Relaxed structures: CdZn2S3

In CdZn2S3, one S atom in 18 (next to 2 Cd and 2 Zn) was replaced by As or Se. All runs used one cell of 36 atoms, in which the atoms and the lattice relaxed.

As substituting for S (next to 2 Cd and 2 Zn) in CdZn2S3 (P31m), 1 in 18, spin-polarized, relaxed in r2SCAN:
36
Lattice="6.7753 -0.0191 6.4917 -3.398 5.8856 6.4851 -3.3711 -5.8771 6.4917" pbc="T T T"
S 0.01 -0.017 2.315
Zn -1.09 -1.903 3.247
Zn 2.193 -0.007 3.247
Zn -1.113 1.927 3.154
As -1.041 1.803 5.529
S -1.033 -1.857 5.589
S 2.125 -0.034 5.589
Cd 0.008 -3.934 6.539
Cd 3.403 -1.974 6.539
Zn 0.028 -0.049 6.583
Cd -3.383 1.998 6.579
Cd -0.039 3.929 6.579
S 0.012 -0.02 8.919
S -3.374 -1.935 9.005
S 3.363 1.955 9.005
S 0.002 -3.925 9.076
S 3.398 -1.964 9.076
S -3.397 1.971 9.105
S -0.008 3.927 9.105
Zn 2.291 -3.969 9.734
Zn -1.123 -1.932 9.743
Zn -4.551 -0.006 9.722
Zn 2.235 0.006 9.743
Zn -1.108 1.92 9.748
Zn 2.281 3.938 9.722
S 2.338 -4.05 12.068
S -1.078 -1.836 12.081
S -4.638 0.005 12.059
S 2.129 0.016 12.081
S -1.06 1.837 12.092
S 2.315 4.019 12.059
Cd -0.006 -3.922 12.968
Cd 3.4 -1.956 12.968
Zn 0.003 -0.005 12.99
S 0.003 -0.006 15.349
Zn 0.009 -0.016 19.437

As substituting for S (next to 2 Cd and 2 Zn) in CdZn2S3 (P31m), 1 in 18, spin-polarized, relaxed in PBEsol:
36
Lattice="6.7317 -0.0046 6.4466 -3.3634 5.8257 6.4397 -3.3619 -5.8322 6.4466" pbc="T T T"
S 0.01 -0.017 2.3
Zn -1.103 1.91 3.127
Zn -1.09 -1.887 3.219
Zn 2.179 0 3.219
S -1.035 -1.833 5.549
S 2.105 -0.02 5.549
As -1.035 1.793 5.491
Cd -0.006 -3.899 6.491
Cd 3.379 -1.944 6.491
Cd -3.353 1.949 6.533
Cd -0.012 3.878 6.533
Zn 0.027 -0.046 6.555
S -3.355 -1.928 8.937
S 0.011 -0.02 8.866
S 3.347 1.941 8.937
S -0.005 -3.891 9.006
S 3.373 -1.941 9.006
S -3.373 1.943 9.039
S 0.004 3.893 9.039
Zn 2.267 -3.926 9.662
Zn -1.122 -1.918 9.676
Zn -4.52 -0.017 9.656
Zn 2.222 0.012 9.676
Zn -1.101 1.907 9.678
Zn 2.275 3.906 9.656
S 2.313 -4.007 11.984
S -1.068 -1.817 11.997
S -4.601 -0.012 11.98
S 2.108 0.017 11.997
S -1.056 1.83 12.01
S 2.311 3.979 11.98
Cd -0.013 -3.888 12.877
Cd 3.373 -1.933 12.877
Zn 0.001 -0.001 12.908
S 0.005 -0.009 15.248
Zn 0.013 -0.023 19.303

Se substituting for S (next to 2 Cd and 2 Zn) in CdZn2S3 (P31m), 1 in 18, relaxed in r2SCAN:
36
Lattice="6.8033 -0.0078 6.4583 -3.4019 5.8923 6.4515 -3.3949 -5.8957 6.4583" pbc="T T T"
S 0.006 -0.01 2.341
Zn -1.117 1.934 3.124
Zn -1.106 -1.923 3.23
Zn 2.218 -0.004 3.23
S -1.051 -1.868 5.564
S 2.143 -0.024 5.564
Se -1.066 1.846 5.556
Cd 0.01 -3.94 6.491
Cd -3.391 -1.955 6.459
Cd 3.407 -1.979 6.491
Zn 0.039 -0.067 6.503
Cd 3.389 1.959 6.459
S 0.01 -0.017 8.842
S 0.004 -3.938 9.029
S -3.392 -1.954 8.993
S 3.409 -1.973 9.029
S -3.404 1.963 9.042
S 3.388 1.96 8.993
S 0.002 3.929 9.042
Zn 2.296 -3.976 9.688
Zn -1.113 -1.938 9.683
Zn -4.577 -0.006 9.677
Zn 2.235 -0.005 9.683
Zn -1.109 1.92 9.679
Zn 2.294 3.961 9.677
S 2.34 -4.053 12.022
S -1.057 -1.846 12.015
S -4.67 0.009 12.009
S 2.127 -0.008 12.015
S -1.059 1.834 12.019
S 2.327 4.049 12.009
Zn 0.006 -0.01 12.913
Cd -3.373 -1.906 12.975
Cd 3.337 1.968 12.975
S 0.005 -0.008 15.271
Zn 0.007 -0.011 19.358

Se substituting for S (next to 2 Cd and 2 Zn) in CdZn2S3 (P31m), 1 in 18, relaxed in PBEsol:
36
Lattice="6.7531 -0.0075 6.412 -3.3769 5.8489 6.4055 -3.3701 -5.8521 6.412" pbc="T T T"
S 0.006 -0.01 2.328
Zn -1.109 1.921 3.095
Zn -1.1 -1.909 3.204
Zn 2.203 -0.002 3.204
S -1.046 -1.857 5.525
S 2.132 -0.023 5.525
Se -1.059 1.834 5.515
Cd 0.01 -3.911 6.445
Cd 3.382 -1.964 6.445
Cd -3.366 -1.941 6.413
Cd 3.363 1.945 6.413
Zn 0.04 -0.069 6.462
S 0.009 -0.016 8.785
S -3.366 -1.938 8.925
S 3.362 1.946 8.925
S 0.004 -3.909 8.96
S 3.383 -1.958 8.96
S -3.379 1.949 8.974
S 0.001 3.901 8.974
Zn 2.277 -3.945 9.616
Zn -1.106 -1.925 9.613
Zn -4.542 -0.006 9.605
Zn 2.22 -0.005 9.613
Zn -1.102 1.908 9.607
Zn 2.276 3.931 9.605
S 2.321 -4.02 11.937
S -1.051 -1.836 11.931
S -4.632 0.009 11.925
S 2.116 -0.008 11.931
S -1.054 1.825 11.934
S 2.308 4.016 11.925
Zn 0.005 -0.009 12.826
Cd -3.348 -1.892 12.884
Cd 3.312 1.954 12.884
S 0.004 -0.007 15.167
Zn 0.007 -0.011 19.223
